Relaxed structures: TiO2

The amount of F in TiO2 was varied, by putting it in place of one O atom in cells of 24 and 6 atoms. In each cell the atoms and the lattice relaxed.

F substituting for O in TiO2 (Fd-3m), 6.25% F, spin-polarized, relaxed in PBE:
{"group": "R-3m", "cell": {"a": 11.913, "c": 14.659}, "sites": [["F", "3b", 0, 0, 0.5], ["O", "9d", 0, 0.5, 0.5], ["O", "18f", 0, 0.2499, 0], ["O", "18h", 0.0831, 0.1663, 0.6684], ["Ti", "6c", 0, 0, 0.3667], ["Ti", "18h", 0.002, 0.501, 0.6241]]}

F substituting for O in TiO2 (Fd-3m), 25% F, spin-polarized, relaxed in PBE (doubtful):
{"group": "R-3m", "cell": {"a": 6.042, "c": 14.962}, "sites": [["F", "3a", 0, 0, 0], ["O", "9d", 0, 0.5, 0.5], ["Ti", "6c", 0, 0, 0.1315]]}
